Crystal record: Co3CuInSb (P3m1)

Co3CuInSb was modelled from Ni3CuInBi (P3m1; itself made from Ni2In by substitution) by replacing Ni by Co, then replacing Bi by Sb.

We optimised the atoms and lattice with plane-wave PBEsol in GPAW, keeping the symmetry. For comparison we relaxed it with the machine-learned potential SevenNet-l3i5 and r2SCAN (VASP).

Computing times, on virtual CPUs of a shared Intel Xeon server
Method | k-points | One run
PBEsol (GPAW) | 10×10×7 | 3.1 min on 8 CPUs
r2SCAN (VASP) | 10×10×7 | not given
RPA@PBEsol (VASP) | n/a | not given
SevenNet-l3i5 | n/a | under 1 s on 1 CPU
PBEsol+DMFT (w2dynamics) | 12×12×8 | not given
One run is the wall time to compute the 6-atom cell from scratch, at fixed geometry with those k-points, plus any analysis of its bands, orbitals and charges, which differs between methods. The RPA's time for a cell covers about twenty starts of its program, on the primitive cell and several k-meshes, which count as one run. DMFT's k-points and times are for primitive cells, which can have fewer atoms, and one run covers its bands and all the iterations of its loop.

The density of states is a broadened average over interpolated bands, and can be 20% or more from the value at the Fermi level itself. Bulk Co3CuInSb was computed with parallel spins. At its relaxed geometry under PBEsol, one antiparallel start ends within 15 meV per magnetic atom, so the true order is left open.

data_Co3CuInSb
_symmetry_space_group_name_H-M 'P3m1'
_symmetry_Int_Tables_number 156
_cell_length_a 4.209
_cell_length_b 4.209
_cell_length_c 5.205
_cell_angle_alpha 90
_cell_angle_beta 90
_cell_angle_gamma 120
loop_
_atom_site_label
_atom_site_fract_x
_atom_site_fract_y
_atom_site_fract_z
Co1 0 0 0.4832
Co2 0.6667 0.3333 0.8269
Co3 0.3333 0.6667 0.1926
Cu1 0 0 0.9834
In1 0.3333 0.6667 0.7031
Sb1 0.6667 0.3333 0.3107

At 0 K, SevenNet-l3i5 finds almost no stiffness against one strain. In PBEsol it is unstable against its elements. The RPA's numerical error is about 5 meV per atom in a crystal with a clear gap and 15 in one without (40 in a magnetic metal), or at times three times that, so it doesn't resolve smaller differences. Its formation energies count from magnetic elements whose own energies can be 0.1 to 0.2 eV per atom off. In RPA@PBEsol (VASP), at the PBEsol geometry and so with some strain energy, this crystal's formation energy from the elements is 0.144 eV/atom.

Formation energy (eV/atom): PBEsol gives 0.089, SevenNet-l3i5 gives 0.082
Spin moment per atom (μB): PBEsol gives 0.18, r2SCAN gives 0.51
Volume per atom (Å³): PBEsol gives 13.31, SevenNet-l3i5 gives 13.99
Density of states at E_F (states/eV per atom): PBEsol gives 0.77, r2SCAN gives 0.62

It has no band gap in PBEsol, and the states at the Fermi level are mainly Co d. N12 in the program VASP disagrees on the formation energy, giving −0.087 eV/atom. r2SCAN-L in the program VASP has no result, as it failed a test of convergence. The hybrid HSE06 in the program VASP has no result, as it failed a test of convergence. Dynamical mean-field theory (PBEsol+DMFT in w2dynamics; U = 7.3 eV and J = 0.88 eV on Co d; a static U of 2 eV on Sb p) describes the paramagnet at 600 K. Such results depend on U and J, and some true Mott insulators stay metals. The paramagnet is a Fermi liquid. It has a mass enhancement of 1.7 and no large unscreened d moment.